Relaxed structures: TbAu2In

In TbAu2In, every Tb atom was replaced by La or Yb. Each began in the structure of TbAu2In, and the atoms and the lattice relaxed within its symmetry.

TbAu2In (Fm-3m), spin-polarized, relaxed in PBEsol (VASP):
{"group": "Fm-3m", "cell": {"a": 6.898}, "sites": [["Au", "8c", 0.25, 0.25, 0.25], ["In", "4a", 0, 0, 0], ["Tb", "4b", 0, 0, 0.5]]}

LaAu2In (Fm-3m), unstable to distortion according to a learned potential, relaxed in PBEsol (VASP):
{"group": "Fm-3m", "cell": {"a": 7.109}, "sites": [["Au", "8c", 0.25, 0.25, 0.25], ["In", "4a", 0, 0, 0], ["La", "4b", 0, 0, 0.5]]}

YbAu2In (Fm-3m), relaxed in PBEsol (VASP):
{"group": "Fm-3m", "cell": {"a": 6.829}, "sites": [["Au", "8c", 0.25, 0.25, 0.25], ["In", "4a", 0, 0, 0], ["Yb", "4b", 0, 0, 0.5]]}

LaAu2In (Fm-3m), held on the lattice of TbAu2In, relaxed in PBEsol (VASP):
{"group": "Fm-3m", "cell": {"a": 6.898}, "sites": [["Au", "8c", 0.25, 0.25, 0.25], ["In", "4a", 0, 0, 0], ["La", "4b", 0, 0, 0.5]]}
